HgBe2Zn2STe4 (P1)

HgBe2Zn2STe4 was built from HgZn4STe4 (I-4; itself made from ZnTe by substitution) by replacing 50% of the Zn by Cd in an ordered pattern, then rearranging the Cd and Zn atoms into a pattern of space group P1, then replacing Cd by Be.

The geometry is from r2SCAN (VASP, 500 eV cutoff). Single-point runs followed with the hybrid HSE06 (VASP).

Computing times, on virtual CPUs of a shared AMD EPYC server
Method | k-points | One run
r2SCAN (VASP) | 3×3×2 | not given
r2SCAN (GPAW) | 3×3×2 | 25 min on 8 CPUs
LAK (VASP) | 3×3×2 | not given
HSE06 (VASP) | 2×2×1 | not given
B1WC (VASP) | 2×2×1 | not given
One run is the wall time to compute the 20-atom cell from scratch, at fixed geometry with those k-points, plus any analysis of its bands, orbitals and charges, which differs between methods.

Spin-orbit coupling is left out of the properties listed below, though the crystal holds Hg and Te. The formation energy's elemental references include the S8 molecule.

The crystal is triclinic (P1). Its primitive cell in POSCAR format:
HgBe2Zn2STe4
1.0
-4.6387 4.6348 2.943
-4.6223 -4.6248 -2.9329
4.6259 -4.6316 8.804
S Be Zn Te Hg
2 4 4 8 2
Direct
0.5242 0.0039 0.5053
0.9794 0.9963 0.9954
0.8868 0.2689 0.9741
0.8375 0.0879 0.5694
0.8866 0.9085 0.1522
0.8818 0.7333 0.8021
0.3885 0.2702 0.4814
0.3334 0.0853 0.0623
0.3869 0.9144 0.6617
0.3897 0.7297 0.2948
0.9552 0.3909 0.7926
0.4693 0.3902 0.2949
0.5251 0.1857 0.9063
0.9988 0.1528 0.3982
0.5288 0.8297 0.1177
0.0006 0.8335 0.6268
0.0044 0.6059 0.1732
0.5256 0.6128 0.6922
0.3627 0.4999 0.8736
0.8845 0.5001 0.376

At 0 K, the machine-learned potential SevenNet-0 finds no imaginary vibration in a supercell of 80 atoms.

Method | Band gap (eV) | Formation energy (eV/atom) | Volume per atom (Å³) | Harmonic-mean electron mass (m_e)
r2SCAN | 1.99 | −0.490 | 25.18 | 0.167
HSE06 | 2.44 | n/a | n/a | n/a

In r2SCAN the gap is direct; the valence edge is mainly Te p.